Zn2SnGePAs3 (P1)

This crystal was derived from Zn2Ge2PAs3 (C2) by replacing 50% of the Ge by Sn in an ordered pattern.

We optimised the atoms and lattice with plane-wave HSE06 in our DFT code. For comparison we relaxed it with r2SCAN (our DFT code) and the machine-learned potential MACE-MPA-0.

Computing times, on virtual CPUs of a shared AMD EPYC server
Method | k-points | One run
HSE06 (our DFT code) | 4×4×4 | 2.8 min on 2 CPUs
r2SCAN (our DFT code) | 5×5×5 | 3 min on 1 CPU
r2SCAN+D3(BJ) (our DFT code) | 5×5×5 | 4.6 min on 2 CPUs
MS1 (VASP) | 5×5×5 | not given
r2SCANh (our DFT code) | 3×3×3 | 3.5 min on 1 CPU
MACE-MPA-0 | n/a | under 1 s on 1 CPU
One run is the wall time to compute the 8-atom cell from scratch, at fixed geometry with those k-points, plus any analysis of its bands, orbitals and charges, which differs between methods. Semilocal runs correct the energies, forces and stresses of HSE06 (our DFT code) and r2SCANh (our DFT code) for a coarse k-mesh, and a single run's time leaves them out.

The formation energy's elemental references include orthorhombic P.

Property | HSE06 | r2SCAN | MACE-MPA-0
Band gap (eV) | 1.10 | 0.72 | n/a
Formation energy (eV/atom) | −0.250 | −0.247 | −0.184
Volume per atom (Å³) | 23.43 | 23.19 | 24.07
Bulk modulus (GPa) | n/a | n/a | 64
Harmonic-mean electron mass (m_e) | n/a | 0.052 | n/a

In HSE06 the gap is direct. Local-orbital optB88-vdW in the program CP2K disagrees on the band gap, giving 0.03 eV. PBEsol in our DFT code disagrees on the band gap, giving 0.28 eV.

At 0 K, HSE06 finds no imaginary vibration at the zone centre. Its HSE06 energy of mixing from Zn2Ge2PAs3 and Zn2Sn2PAs3 in the C2 structure is +6 meV/atom.

data_Zn2SnGePAs3
_symmetry_space_group_name_H-M 'P1'
_symmetry_Int_Tables_number 1
_cell_length_a 5.727
_cell_length_b 5.744
_cell_length_c 6.981
_cell_angle_alpha 114.18
_cell_angle_beta 114.03
_cell_angle_gamma 90.08
loop_
_atom_site_label
_atom_site_fract_x
_atom_site_fract_y
_atom_site_fract_z
P1 0.4917 0.7658 0.0105
Zn1 0.1388 0.8803 0.7589
Zn2 0.8614 0.1231 0.2427
Sn1 0.6216 0.3895 0.7517
Ge1 0.3779 0.6383 0.2472
As1 0.019 0.2574 0.01
As2 0.7549 0.5193 0.4896
As3 0.2347 0.9906 0.4894